Relaxed structures: IrCo2NiSi4

In IrCo2NiSi4, every Ni atom was replaced by Ru, Pd or Pt. Each began in the structure of IrCo2NiSi4, and the atoms and the lattice relaxed within its symmetry.

IrCo2PtSi4 (Pm), held on the lattice of IrCo2NiSi4, relaxed in PBEsol (VASP):
{"group": "Pm", "cell": {"a": 5.365, "b": 3.02, "c": 5.98, "beta": 90.72}, "sites": [["Co", "1a", 0.5052, 0, 0.3033], ["Co", "1b", 0.4936, 0.5, 0.696], ["Ir", "1b", 0.9963, 0.5, 0.8004], ["Pt", "1a", 0.0023, 0, 0.2011], ["Si", "1a", 0.2076, 0, 0.5611], ["Si", "1a", 0.6646, 0, 0.9306], ["Si", "1b", 0.3373, 0.5, 0.065], ["Si", "1b", 0.7931, 0.5, 0.4426]]}
